Relaxed structures: NpCuPO

Films of NpCuPO with (100) faces were cut to different thicknesses. Each has the bulk's composition, and bare surfaces. The in-plane lattice was held at the bulk's, and all atoms relaxed.

The (100) surface of NpCuPO (P4/nmm), 3.7 Å film, spin-polarized, relaxed in PBEsol:
8
Lattice="3.718 0 0 0 8.0578 0 0 0 14.859" pbc="T T F"
P 1.859 1.155 6.304
O 0 4.429 6.501
Cu 0 7.974 6.513
Np 1.859 5.431 7.126
Np 0 2.627 7.733
Cu 1.859 0.084 8.346
O 1.859 3.629 8.358
P 0 6.903 8.555

The (100) surface of NpCuPO (P4/nmm), 3.7 Å film, spin-polarized, relaxed in r2SCAN:
8
Lattice="3.8122 0 0 0 8.1377 0 0 0 14.859" pbc="T T F"
P 1.906 0.979 6.218
O 0 4.417 6.467
Cu 0 8.047 6.512
Np 1.906 5.488 7.103
Np 0 2.649 7.756
Cu 1.906 0.091 8.347
O 1.906 3.721 8.392
P 0 7.159 8.641

The (100) surface of NpCuPO (P4/nmm), 5.6 Å film, spin-polarized, relaxed in PBEsol:
12
Lattice="3.718 0 0 0 8.0578 0 0 0 16.718" pbc="T T F"
O 0 4.275 6.319
P 1.859 1.306 6.469
Np 1.859 5.272 6.635
Cu 0 0.078 6.656
Np 0 2.642 8.359
O 1.859 3.944 8.359
P 0 6.55 8.359
Cu 1.859 8.011 8.359
Cu 0 0.078 10.062
Np 1.859 5.272 10.083
P 1.859 1.306 10.249
O 0 4.275 10.399

The (100) surface of NpCuPO (P4/nmm), 7.4 Å film, spin-polarized, relaxed in PBEsol:
16
Lattice="3.718 0 0 0 8.0578 0 0 0 18.577" pbc="T T F"
O 0 4.314 6.377
P 1.859 1.3 6.499
Cu 0 0.077 6.681
Np 1.859 5.37 6.719
Np 0 2.743 8.178
O 1.859 4.028 8.36
P 0 6.6 8.394
Cu 1.859 8.049 8.426
Cu 0 0.009 10.151
P 1.859 1.458 10.183
O 0 4.03 10.217
Np 1.859 5.314 10.399
Np 0 2.688 11.858
Cu 1.859 7.981 11.896
P 0 6.758 12.078
O 1.859 3.744 12.2
